Crystal record: MoAsF (R3m)

The starting structure is that of MoS2 (R3m), with S replaced by equal parts of As and F in one ordered arrangement.

Method
We optimised the atoms and lattice with plane-wave PBE+D3(BJ) in GPAW, keeping the symmetry. We then ran the hybrid HSE06 (VASP) on the result. For comparison we relaxed it with the machine-learned potential PET-MAD-S 1.6+D3(BJ).

Computing times, on virtual CPUs of a shared server
Method | k-points | One run
PBE+D3(BJ) (GPAW) | 11×11×11 | 1.8 min on 4 CPUs
r2SCAN (VASP) | 11×11×11 | not given
HSE06 (VASP) | 6×6×6 | not given
PET-MAD-S 1.6+D3(BJ) | n/a | under 1 s on 1 CPU
One run is the wall time to compute the 3-atom cell from scratch, at fixed geometry with those k-points, plus any analysis of its bands, orbitals and charges, which differs between methods.

In PBE+D3(BJ), the conduction edge lies off the points of symmetry and was only roughly located, which at times puts the electron mass 10% or more off.

Structure
data_MoAsF
_symmetry_space_group_name_H-M 'R3m'
_symmetry_Int_Tables_number 160
_cell_length_a 3.031
_cell_length_b 3.031
_cell_length_c 18.052
_cell_angle_alpha 90
_cell_angle_beta 90
_cell_angle_gamma 120
loop_
_atom_site_label
_atom_site_fract_x
_atom_site_fract_y
_atom_site_fract_z
F1 0 0 0.4157
As1 0 0 0.2411
Mo1 0 0 0.0092

Mo has 3 As at 2.53 and 3 F at 2.19 Å.

Properties
Band gap (eV): PBE+D3(BJ) gives 1.06, HSE06 gives 1.86
Formation energy (eV/atom): PBE+D3(BJ) gives −0.817, PET-MAD-S 1.6+D3(BJ) gives −0.995
Volume per atom (Å³): PBE+D3(BJ) gives 15.96, PET-MAD-S 1.6+D3(BJ) gives 16.23
Harmonic-mean electron mass (m_e): PBE+D3(BJ) gives 0.844
Highest TO phonon at Γ (cm⁻¹): PET-MAD-S 1.6+D3(BJ) gives 468

In PBE+D3(BJ) the gap is indirect; the valence edge is mainly Mo d and As p; the conduction edge is mainly Mo d.

Stability
At 0 K, PBE+D3(BJ) in the program VASP finds no imaginary vibration at the zone centre, though PET-MAD-S 1.6+D3(BJ) finds almost no stiffness against one strain.